Computed properties of Mo4Co2NiAg (Pmm2)

Mo4Co2NiAg was modelled from Mo2CoNi (Pmm2) by making a 2 + 2 superlattice of Ni and Cu (001) planes (on the ordered crystal's own axes), then replacing Cu by Ag.

Method
r2SCAN: meta-GGA DFT, gave the structure
HSE06: hybrid DFT, at the r2SCAN geometry
PBEsol: plane-wave DFT, relaxed for itself

Computing times, on virtual CPUs of a shared AMD EPYC server
Method | k-points | One run
r2SCAN | 13×8×2 | 2.8 min on 2 CPUs
PBEsol | 13×8×2 | 2.9 min on 1 CPU
r2SCAN+rVV10 | 13×8×2 | 1.7 min on 2 CPUs
HSE06 | 12×8×2 | 2.1 min on 12 CPUs
One run is the wall time to compute the 16-atom cell from scratch, at fixed geometry with those k-points, plus any analysis of its bands, orbitals and charges, which differs between methods.

A machine-learned potential finds that this structure, once disturbed, distorts and gains at least 11 meV per atom. The properties listed below are for a state with no moment on Co or Ni. HSE06 tends to make a metal's bands too wide and its moments too large, so a GGA is often nearer to measurement. The density of states is a broadened average over interpolated bands, and can be 20% or more from the value at the Fermi level itself.

Structure
Orthorhombic, Pmm2 (No. 25), with a = 2.649 Å, b = 4.304 Å, c = 19.055 Å
Co 1c (1/2, 0, 0.1184), 1c (1/2, 0, 0.3812), 1c (1/2, 0, 0.6375), 1c (1/2, 0, 0.8763)
Ag 1d (1/2, 1/2, 0.2010), 1d (1/2, 1/2, 0.4627)
Ni 1d (1/2, 1/2, 0.7155), 1d (1/2, 1/2, 0.9544)
Mo 1a (0, 0, 0.2577), 1a (0, 0, 0.5162), 1a (0, 0, 0.7526), 1a (0, 0, 0.9924), 1b (0, 1/2, 0.0749), 1b (0, 1/2, 0.3369), 1b (0, 1/2, 0.6004), 1b (0, 1/2, 0.8386)

Stability
At 0 K, PBEsol finds a vibration that is very soft or unstable. In r2SCAN it is unstable against its elements.

Properties
Property | Method and value
Formation energy (eV/atom) | r2SCAN gives 0.306, PBEsol gives 0.175
Volume per atom (Å³) | r2SCAN gives 13.58, PBEsol gives 13.36
Density of states within 0.4 eV of E_F (states/eV per atom) | r2SCAN gives 0.83, HSE06 gives 0.59, PBEsol gives 0.88
Highest phonon at Γ (cm⁻¹) | PBEsol gives 270

It has no band gap in r2SCAN, and the states at the Fermi level are mainly Mo d and Co d. It has none in HSE06 either.